Relaxed structures: BaTi2SnS6

Hydrostatic pressure was applied to BaTi2SnS6. The atoms and the lattice relaxed at each pressure.

BaTi2SnS6 (P4/mmm), at 0.5 GPa, relaxed in PBE (VASP):
{"group": "P4/mmm", "cell": {"a": 4.794, "c": 9.505}, "sites": [["Ba", "1b", 0, 0, 0.5], ["S", "1c", 0.5, 0.5, 0], ["S", "1d", 0.5, 0.5, 0.5], ["S", "4i", 0, 0.5, 0.2398], ["Sn", "1a", 0, 0, 0], ["Ti", "2h", 0.5, 0.5, 0.2471]]}

BaTi2SnS6 (P4/mmm), at 1 GPa, relaxed in PBE (VASP):
{"group": "P4/mmm", "cell": {"a": 4.783, "c": 9.486}, "sites": [["Ba", "1b", 0, 0, 0.5], ["S", "1c", 0.5, 0.5, 0], ["S", "1d", 0.5, 0.5, 0.5], ["S", "4i", 0, 0.5, 0.2398], ["Sn", "1a", 0, 0, 0], ["Ti", "2h", 0.5, 0.5, 0.2472]]}

BaTi2SnS6 (P4/mmm), at 2 GPa, relaxed in PBE (VASP):
{"group": "P4/mmm", "cell": {"a": 4.763, "c": 9.45}, "sites": [["Ba", "1b", 0, 0, 0.5], ["S", "1c", 0.5, 0.5, 0], ["S", "1d", 0.5, 0.5, 0.5], ["S", "4i", 0, 0.5, 0.2398], ["Sn", "1a", 0, 0, 0], ["Ti", "2h", 0.5, 0.5, 0.2474]]}
